Crystal record: NbMoCuAl3 (P63mc)

This crystal was derived from Nb2CuAl3 (P63/mmc) by replacing 50% of the Nb by Mo in an ordered pattern.

Method
We optimised the atoms and lattice with plane-wave r2SCAN in VASP, keeping the symmetry. We then ran the hybrid HSE06 (VASP) on the result. For comparison we relaxed it with PBEsol (Quantum ESPRESSO).

Computing times, on virtual CPUs of a shared AMD EPYC server
Method | k-points | One run
r2SCAN (VASP) | 7×7×4 | not given
r2SCAN (GPAW) | 7×7×4 | 1.8 min on 8 CPUs
PBEsol (Quantum ESPRESSO) | 7×7×4 | not given
OFR2 (VASP) | 7×7×4 | not given
revTPSS (VASP) | 7×7×4 | not given
HSE06 (VASP) | 6×6×4 | not given
HSE03 (VASP) | 6×6×4 | not given
PBEsol+DMFT (w2dynamics) | 8×8×4 | not given
One run is the wall time to compute the 12-atom cell from scratch, at fixed geometry with those k-points, plus any analysis of its bands, orbitals and charges, which differs between methods. HSE06 (VASP) takes its exact exchange from every second k-point along each axis. HSE03 (VASP) takes its exact exchange from every second k-point along each axis. DMFT's k-points and times are for primitive cells, which can have fewer atoms, and one run covers its bands and all the iterations of its loop.

HSE06 tends to make a metal's bands too wide and its moments too large, so a GGA is often nearer to measurement. The density of states is a broadened average over interpolated bands, and can be 20% or more from the value at the Fermi level itself.

Properties
Property | Method and value
Formation energy (eV/atom) | r2SCAN gives −0.380, PBEsol gives −0.319
Volume per atom (Å³) | r2SCAN gives 14.48, PBEsol gives 14.30
Density of states within 0.4 eV of E_F (states/eV per atom) | r2SCAN gives 0.34, HSE06 gives 0.26, PBEsol gives 0.37

It has no band gap in r2SCAN, and the states at the Fermi level are mainly Mo d and Nb d. It has none in HSE06 or HSE03 either. Dynamical mean-field theory (PBEsol+DMFT in w2dynamics; U = 3.2 eV and J = 0.53 eV on Mo d; U = 3 eV and J = 0.48 eV on Nb d) describes the paramagnet at 600 K. Such results depend on U and J. The paramagnet is a Fermi liquid. It has a mass enhancement of 1.1 and no large unscreened d moment.

Stability
At 0 K, the machine-learned potential PET-OMat-S finds no imaginary vibration in a supercell of 48 atoms. Its r2SCAN energy of mixing from Nb2CuAl3 and Mo2CuAl3 in the P63/mmc structure is −18 meV/atom.

Structure
The crystal is hexagonal (P63mc). Its primitive cell in POSCAR format:
NbMoCuAl3
1.0
5.0749 0 0
-2.5375 4.395 0
0 0 7.7929
Al Cu Mo Nb
6 2 2 2
Direct
0.8299 0.6598 0.2495
0.1701 0.3402 0.7495
0.1701 0.8299 0.7495
0.8299 0.1701 0.2495
0.3402 0.1701 0.2495
0.6598 0.8299 0.7495
0 0 0.9988
0 0 0.4988
0.3333 0.6667 0.0688
0.6667 0.3333 0.5688
0.6667 0.3333 0.9339
0.3333 0.6667 0.4339